Relaxed structures: NbCo2Al

In NbCo2Al, every Al atom was replaced by Ag, Ir or Pt. Each began in the structure of NbCo2Al, and the atoms and the lattice relaxed within its symmetry.

NbCo2Al (Fm-3m), spin-polarized, relaxed in LDA (GPAW):
{"group": "Fm-3m", "cell": {"a": 5.834}, "sites": [["Al", "4b", 0, 0, 0.5], ["Co", "8c", 0.25, 0.25, 0.25], ["Nb", "4a", 0, 0, 0]]}

NbCo2Al (Fm-3m), spin-polarized, relaxed in LAK (VASP):
{"group": "Fm-3m", "cell": {"a": 6.024}, "sites": [["Al", "4b", 0, 0, 0.5], ["Co", "8c", 0.25, 0.25, 0.25], ["Nb", "4a", 0, 0, 0]]}

NbCo2Al (Fm-3m), spin-polarized, relaxed in TM (VASP):
{"group": "Fm-3m", "cell": {"a": 5.911}, "sites": [["Al", "4b", 0, 0, 0.5], ["Co", "8c", 0.25, 0.25, 0.25], ["Nb", "4a", 0, 0, 0]]}

NbCo2Ag (Fm-3m), relaxed in PBEsol (Quantum ESPRESSO):
{"group": "Fm-3m", "cell": {"a": 5.955}, "sites": [["Ag", "4b", 0, 0, 0.5], ["Co", "8c", 0.25, 0.25, 0.25], ["Nb", "4a", 0, 0, 0]]}

NbCo2Ag (Fm-3m), relaxed in LDA (GPAW):
{"group": "Fm-3m", "cell": {"a": 5.903}, "sites": [["Ag", "4b", 0, 0, 0.5], ["Co", "8c", 0.25, 0.25, 0.25], ["Nb", "4a", 0, 0, 0]]}

NbCo2Ag (Fm-3m), relaxed in LAK (VASP):
{"group": "Fm-3m", "cell": {"a": 6.104}, "sites": [["Ag", "4b", 0, 0, 0.5], ["Co", "8c", 0.25, 0.25, 0.25], ["Nb", "4a", 0, 0, 0]]}

NbCo2Ag (Fm-3m), relaxed in TM (VASP):
{"group": "Fm-3m", "cell": {"a": 5.977}, "sites": [["Ag", "4b", 0, 0, 0.5], ["Co", "8c", 0.25, 0.25, 0.25], ["Nb", "4a", 0, 0, 0]]}

NbCo2Ir (Fm-3m), spin-polarized, unstable to distortion according to a learned potential, relaxed in PBEsol (Quantum ESPRESSO):
{"group": "Fm-3m", "cell": {"a": 5.913}, "sites": [["Co", "8c", 0.25, 0.25, 0.25], ["Ir", "4b", 0, 0, 0.5], ["Nb", "4a", 0, 0, 0]]}

NbCo2Ir (Fm-3m), spin-polarized, unstable to distortion according to a learned potential, relaxed in LDA (GPAW):
{"group": "Fm-3m", "cell": {"a": 5.864}, "sites": [["Co", "8c", 0.25, 0.25, 0.25], ["Ir", "4b", 0, 0, 0.5], ["Nb", "4a", 0, 0, 0]]}

NbCo2Ir (Fm-3m), spin-polarized, unstable to distortion according to a learned potential, relaxed in LAK (VASP):
{"group": "Fm-3m", "cell": {"a": 6.115}, "sites": [["Co", "8c", 0.25, 0.25, 0.25], ["Ir", "4b", 0, 0, 0.5], ["Nb", "4a", 0, 0, 0]]}

NbCo2Ir (Fm-3m), spin-polarized, unstable to distortion according to a learned potential, relaxed in TM (VASP):
{"group": "Fm-3m", "cell": {"a": 5.97}, "sites": [["Co", "8c", 0.25, 0.25, 0.25], ["Ir", "4b", 0, 0, 0.5], ["Nb", "4a", 0, 0, 0]]}

NbCo2Pt (Fm-3m), spin-polarized, unstable to distortion according to a learned potential, relaxed in PBEsol (Quantum ESPRESSO):
{"group": "Fm-3m", "cell": {"a": 5.921}, "sites": [["Co", "8c", 0.25, 0.25, 0.25], ["Nb", "4a", 0, 0, 0], ["Pt", "4b", 0, 0, 0.5]]}

NbCo2Pt (Fm-3m), spin-polarized, unstable to distortion according to a learned potential, relaxed in LDA (GPAW) (doubtful):
{"group": "Fm-3m", "cell": {"a": 5.874}, "sites": [["Co", "8c", 0.25, 0.25, 0.25], ["Nb", "4a", 0, 0, 0], ["Pt", "4b", 0, 0, 0.5]]}

NbCo2Pt (Fm-3m), spin-polarized, unstable to distortion according to a learned potential, relaxed in LAK (VASP):
{"group": "Fm-3m", "cell": {"a": 6.159}, "sites": [["Co", "8c", 0.25, 0.25, 0.25], ["Nb", "4a", 0, 0, 0], ["Pt", "4b", 0, 0, 0.5]]}

NbCo2Pt (Fm-3m), spin-polarized, unstable to distortion according to a learned potential, relaxed in TM (VASP):
{"group": "Fm-3m", "cell": {"a": 5.992}, "sites": [["Co", "8c", 0.25, 0.25, 0.25], ["Nb", "4a", 0, 0, 0], ["Pt", "4b", 0, 0, 0.5]]}

NbCo2Ir (Fm-3m), held on the lattice of NbCo2Al, spin-polarized, relaxed in r2SCAN (VASP):
{"group": "Fm-3m", "cell": {"a": 5.93}, "sites": [["Co", "8c", 0.25, 0.25, 0.25], ["Ir", "4b", 0, 0, 0.5], ["Nb", "4a", 0, 0, 0]]}

NbCo2Ir (Fm-3m), held on the lattice of NbCo2Al, spin-polarized, relaxed in PBEsol (Quantum ESPRESSO):
{"group": "Fm-3m", "cell": {"a": 5.889}, "sites": [["Co", "8c", 0.25, 0.25, 0.25], ["Ir", "4b", 0, 0, 0.5], ["Nb", "4a", 0, 0, 0]]}

NbCo2Ir (Fm-3m), held on the lattice of NbCo2Al, spin-polarized, relaxed in LDA (GPAW):
{"group": "Fm-3m", "cell": {"a": 5.834}, "sites": [["Co", "8c", 0.25, 0.25, 0.25], ["Ir", "4b", 0, 0, 0.5], ["Nb", "4a", 0, 0, 0]]}

NbCo2Ir (Fm-3m), held on the lattice of NbCo2Al, spin-polarized, relaxed in LAK (VASP):
{"group": "Fm-3m", "cell": {"a": 6.024}, "sites": [["Co", "8c", 0.25, 0.25, 0.25], ["Ir", "4b", 0, 0, 0.5], ["Nb", "4a", 0, 0, 0]]}

NbCo2Ir (Fm-3m), held on the lattice of NbCo2Al, spin-polarized, relaxed in TM (VASP):
{"group": "Fm-3m", "cell": {"a": 5.911}, "sites": [["Co", "8c", 0.25, 0.25, 0.25], ["Ir", "4b", 0, 0, 0.5], ["Nb", "4a", 0, 0, 0]]}
